Monoclinic Ti12Fe3Co from first principles

Ti12Fe3Co was built from Ti3Fe (Immm) by replacing 25% of the Fe by Co in an ordered pattern.

Structure relaxed by r2SCAN in the program VASP. Also run on that structure: optPBE-vdW (VASP). Relaxed separately: PBEsol (VASP) and the machine-learned potential MACE-MPA-0.

Computing times, on virtual CPUs of a shared Intel Xeon server
Method | k-points | One run
r2SCAN (VASP) | 6×5×5 | 5 min on 16 CPUs
PBEsol (VASP) | 6×5×5 | 2.6 min on 8 CPUs
optPBE-vdW (VASP) | 6×5×5 | 6.4 min on 4 CPUs
MACE-MPA-0 | n/a | under 1 s on 1 CPU
One run is the wall time to compute the 16-atom cell from scratch, at fixed geometry with those k-points, plus any analysis of its bands, orbitals and charges, which differs between methods.

The properties listed below are for a state with no moment on Co or Fe. optPBE-vdW is a nonlocal van der Waals functional whose exchange was fitted to molecular dimers. The density of states is a broadened average over interpolated bands, and can be 20% or more from the value at the Fermi level itself.

The crystal is monoclinic (C2/m). Its primitive cell in fractional coordinates:
a, b, c = 5.347, 6.721, 6.721 Å; α, β, γ = 97.11°, 96.29°, 83.71°
Ti 0.0024 0.9976 0.0024
Ti 0.25 0.25 0.75
Ti 0.4976 0.5024 0.4976
Ti 0.75 0.75 0.25
Ti 0.6228 0.3465 0.0992
Ti 0.8772 0.5992 0.8465
Ti 0.1235 0.8458 0.597
Ti 0.3765 0.097 0.3458
Ti 0.1235 0.403 0.1542
Ti 0.3765 0.6542 0.903
Ti 0.6228 0.9008 0.6535
Ti 0.8772 0.1535 0.4008
Co 0.75 0.25 0.75
Fe 0.9998 0.4992 0.5008
Fe 0.25 0.75 0.25
Fe 0.5002 0.0008 0.9992

Method | Formation energy (eV/atom) | Volume per atom (Å³) | Bulk modulus (GPa) | Density of states within 0.4 eV of E_F (states/eV per atom)
r2SCAN | −0.095 | 14.82 | n/a | 0.99
PBEsol | −0.213 | 14.30 | n/a | 1.10
MACE-MPA-0 | −0.188 | 14.79 | 146 | n/a
optPBE-vdW | n/a | n/a | n/a | 1.14

It has no band gap in r2SCAN, and the states at the Fermi level are mainly Ti d. The force field EAM has no result, as it relaxes the crystal to another structure.

At 0 K, MACE-MPA-0 finds no imaginary vibration in a supercell of 32 atoms.